TaNbN2 (Pmc21)

The starting structure is that of NbN (P6_3mc), with 1/2 of the Nb replaced by Ta in one ordered arrangement.

Method
PBE: plane-wave DFT (VASP), gave the structure
PET-OMAD-S: machine-learned potential, relaxed for itself

Computing times, on virtual CPUs of a shared server
Method | k-points | One run
PBE (VASP) | 12×7×7 | 6 min on 1 CPU
PET-OMAD-S | n/a | under 1 s on 1 CPU
One run is the wall time to compute the 8-atom cell from scratch, at fixed geometry with those k-points, plus any analysis of its bands, orbitals and charges, which differs between methods.

The density of states is a broadened average over interpolated bands, and can be 20% or more from the value at the Fermi level itself.

Properties
Formation energy (eV/atom): PBE gives −0.802, PET-OMAD-S gives −0.914
Volume per atom (Å³): PBE gives 13.02, PET-OMAD-S gives 12.68
Bulk modulus (GPa): PET-OMAD-S gives 232
Density of states at E_F (states/eV per atom): PBE gives 0.30

It has no band gap in PBE, and the states at the Fermi level are mainly Nb d and Ta d.

Stability
At 0 K, PET-OMAD-S finds no imaginary vibration in a supercell of 16 atoms.

Structure
The crystal is orthorhombic (Pmc21). Its primitive cell in POSCAR format:
TaNbN2
1.0
3.2034 0 0
0 5.7258 0
0 0 5.679
N Nb Ta
4 2 2
Direct
0.5 0.2293 0.3372
0.5 0.7707 0.8372
0 0.6627 0.4042
0 0.3373 0.9042
0 0.675 0.0491
0 0.325 0.5491
0.5 0.1114 0.9794
0.5 0.8886 0.4794